Relaxed structures: VOF

In VOF, every V atom was replaced by Ti or Fe. Each began in the structure of VOF, and the atoms and the lattice relaxed within its symmetry.

VOF (R-3m), spin-polarized, relaxed in PBEsol (Quantum ESPRESSO):
{"group": "R-3m", "cell": {"a": 3.341, "c": 17.685}, "sites": [["F", "6c", 0, 0, 0.3737], ["O", "6c", 0, 0, 0.1255], ["V", "6c", 0, 0, 0.2391]]}
